Li2MnCrF7 (Imma)

The starting structure is that of Na2NiCrF7 (Imma), with Ni replaced by Mn, and Na replaced by Li.

VASP relaxed the atoms and the lattice in PBE+U, with PBE PAW potentials (Li_sv, F, Cr_pv, Mn_pv), a 520 eV cutoff, Gaussian smearing of 0.05 eV, U = 3.7 eV on Cr d, U = 3.9 eV on Mn d and 4×4×4 k-points along the computed cell's own vectors. r2SCAN was run once at that geometry, with no U, from the same starting spins. Its potential for Cr has the 3p shell in the core. The spins are collinear and spin–orbit coupling is left out, so no moment has an orbital part. An atom's moment is the part within a sphere round it, so the atoms' moments needn't add up to the cell's. In a test, such moments on V to Ni lay typically 0.2 to 0.4 μB from measured ordered moments. In a test, a search of spin orders like the one below ended with antiparallel spins for three in four known antiferromagnets, and with parallel ones for seven in eight ferromagnets.

Computing times, on virtual CPUs of a shared Intel Xeon server
Method | k-points | Work | Runs | Total CPU time
PBE+U (VASP) | 4×4×4 | 1 cell of 22 atoms, relaxed | 4 | 2.2 h
r2SCAN (VASP) | 4×4×4 | 1 cell of 22 atoms, fixed geometry | 1 | 86 min
A total includes any relaxation, mostly from another method's geometry, and further runs for band edges, spin states, other properties or references, whose cells and meshes can differ.

A machine-learned potential finds that the relaxed structure, once disturbed, distorts and gains about 68 meV per atom or more. The PBE+U formation energy is against the pure elements, each relaxed by the same method but with no U on Cr or Mn. It includes the fitted corrections of Wang et al. (2021) that the Materials Project uses: −0.462 eV for each F, −1.999 eV for each Cr and −1.668 eV for each Mn. In a test on known compounds, such values lay typically 0.05 eV per atom from measured enthalpies, and over 0.18 in one case of ten. It doesn't show whether the crystal is stable against other compounds.

The crystal is orthorhombic (Imma). Its 22-atom cell in fractional coordinates:
a, b, c = 7.405, 7.405, 7.405 Å; α, β, γ = 118.34°, 88.84°, 123.07°
Li 0.5 0 0.5
Li 0 0 0
Li 0 0 0.5
Li 0 0.5 0
F 0.8161 0.7628 0.0534
F 0.6186 0.8686 0.75
F 0.3978 0.7119 0.0662
F 0.6022 0.2881 0.9338
F 0.1458 0.3316 0.4338
F 0.8542 0.6684 0.5662
F 0.2094 0.7628 0.4466
F 0.1839 0.2372 0.9466
F 0.3814 0.1314 0.25
F 0.1458 0.7119 0.8141
F 0.8542 0.2881 0.1859
F 0.3978 0.3316 0.6859
F 0.7906 0.2372 0.5534
F 0.6022 0.6684 0.3141
Cr 0 0.5 0.5
Cr 0.5 0.5 0
Mn 0.5 0.5 0.5
Mn 0.5 0 0

Spin moments in μB, in the same order of atoms:
PBE+U: 0.00 0.00 0.00 0.00 0.00 0.04 0.01 0.01 0.01 0.01 0.00 0.00 0.04 0.01 0.01 0.01 0.00 0.01 2.94 2.94 4.67 4.67
r2SCAN: 0.00 0.00 0.00 0.00 0.01 0.06 0.03 0.03 0.03 0.03 0.01 0.01 0.06 0.03 0.03 0.03 0.01 0.03 2.92 2.92 4.60 4.60

Property | Method and value
Net spin moment of the 22-atom cell | PBE+U gives 16.00 μB, r2SCAN gives 16.00 μB
Formation energy | PBE+U gives −3.006 eV/atom
Volume | PBE+U gives 12.88 Å³ per atom

In PBE+U the state given has parallel spins, and a gap at the computed k-points. Its spins started with sizes of 4 μB on Cr and 5 μB on Mn. The crystal was first relaxed from a start with parallel spins, and two other patterns of signs were then tried at that geometry. The first state is the one given. The nearest other had antiparallel spins that don't cancel, with a net moment of 10.00 μB for this cell, and lay 2 meV per atom of Cr or Mn above it. So small a difference leaves the true order open. The relaxation kept the symmetry of the atoms and their starting spins. Any distortions of under 0.02 Å were then averaged out.